Sc2CuAl3 (Cm)

This crystal was derived from Y2CuAl3 (Cm) by replacing Y by Sc.

Structure relaxed by r2SCAN in a DFT program. Relaxed separately: the hybrid HSE06.

Computing times, on virtual CPUs of a shared AMD EPYC server
Method | k-points | One run
r2SCAN | 10×10×7 | 81 s on 1 CPU
r2SCAN+SOC | 10×10×7 | 2.2 min on 2 CPUs
HSE12s | 8×8×6 | 73 s on 4 CPUs
HSE06 | 8×8×6 | 70 s on 4 CPUs
One run is the wall time to compute the 6-atom cell from scratch, at fixed geometry with those k-points, plus any analysis of its bands, orbitals and charges, which differs between methods.

The plasma energy is the unscreened one, from the bands' slopes on the Fermi surface, which was sampled on a fine grid of its own, and not on the k-mesh. It is not the plasmon's energy, which is shifted by transitions between bands. Among metals that have been measured, Drude fits to optical data mostly come within 10% of such values for simple and noble metals. They are up to about 40% lower for transition metals and their compounds, and lower still for strongly correlated ones. The mean over directions is a root mean square. The resistivity is only the part that phonons cause in a perfect, ordered crystal, by the Boltzmann equation with harmonic phonons and no thermal expansion. In tests, half of 74 compounds measured 1.1 to 2 times r2SCAN's value, or 1.2 to 2.1 times PBEsol's, in part from their defects. A quarter measured more, carbides often several times as much, and a few about a third less than was computed. The mean over directions is the inverse of the mean conductivity, and is near a polycrystal's value. HSE06 tends to make a metal's bands too wide and its moments too large, so a GGA is often nearer to measurement.

data_Sc2CuAl3
_symmetry_space_group_name_H-M 'Cm'
_symmetry_Int_Tables_number 8
_cell_length_a 9.87
_cell_length_b 4.367
_cell_length_c 6.417
_cell_angle_alpha 90
_cell_angle_beta 130.17
_cell_angle_gamma 90
loop_
_atom_site_label
_atom_site_fract_x
_atom_site_fract_y
_atom_site_fract_z
Al1 0.628 0 0.8423
Al2 0.3105 0 0.0549
Al3 0.2857 0 0.5556
Cu1 0.6329 0 0.4223
Sc1 0.9777 0 0.9768
Sc2 0.944 0 0.4459

Formation energy (eV/atom): r2SCAN gives −0.484, HSE06 gives −0.484
Volume per atom (Å³): r2SCAN gives 17.61, HSE06 gives 17.80
Resistivity from phonons at 300 K (mean over directions), in μΩ cm: r2SCAN gives 34.6
Drude plasma energy (mean over directions), in eV: r2SCAN gives 4.01

It has no band gap in r2SCAN, and the states at the Fermi level are mainly Sc d. It has none in HSE12s or HSE06 either.

At 0 K, r2SCAN finds no imaginary vibration in a supercell of 192 atoms.